Relaxed structures: AgGaSe2

In AgGaSe2, every Ga atom was replaced by Al or In. Each began in the structure of AgGaSe2, and the atoms and the lattice relaxed within its symmetry.

AgAlSe2 (I-42d), relaxed in PBE (VASP):
{"group": "I-42d", "cell": {"a": 6.029, "c": 11.124}, "sites": [["Ag", "4a", 0, 0, 0], ["Al", "4b", 0, 0, 0.5], ["Se", "8d", 0.2147, 0.75, 0.625]]}

AgAlSe2 (I-42d), held on the lattice of AgGaSe2, relaxed in PBE (VASP):
{"group": "I-42d", "cell": {"a": 6.046, "c": 11.271}, "sites": [["Ag", "4a", 0, 0, 0], ["Al", "4b", 0, 0, 0.5], ["Se", "8d", 0.214, 0.75, 0.625]]}

AgAlSe2 (I-42d), held on the lattice of AgGaSe2, relaxed in r2SCAN (VASP):
{"group": "I-42d", "cell": {"a": 6.01, "c": 11.012}, "sites": [["Ag", "4a", 0, 0, 0], ["Al", "4b", 0, 0, 0.5], ["Se", "8d", 0.2119, 0.75, 0.625]]}

AgAlSe2 (I-42d), held on the lattice of AgGaSe2, relaxed in LDA (SIESTA):
{"group": "I-42d", "cell": {"a": 5.914, "c": 11.038}, "sites": [["Ag", "4a", 0, 0, 0], ["Al", "4b", 0, 0, 0.5], ["Se", "8d", 0.2197, 0.75, 0.625]]}
